Relaxed structures: Pt4GeSi3

In Pt4GeSi3, a fraction x of the Pt atoms was replaced by Ni. Every composition used one cell of 8 atoms with 4 of these sites, and the atoms and the lattice relaxed.

Ni2Pt2GeSi3 (Pm), relaxed in PBE (VASP):
{"group": "Pm", "cell": {"a": 5.466, "b": 3.544, "c": 5.891, "beta": 90.55}, "sites": [["Ge", "1b", 0.8168, 0.5, 0.4171], ["Ni", "1a", 0.4968, 0, 0.3048], ["Ni", "1b", 0.0009, 0.5, 0.8071], ["Pt", "1a", 0.0165, 0, 0.1765], ["Pt", "1b", 0.4884, 0.5, 0.6973], ["Si", "1a", 0.1767, 0, 0.5867], ["Si", "1a", 0.6789, 0, 0.9232], ["Si", "1b", 0.3249, 0.5, 0.0873]]}
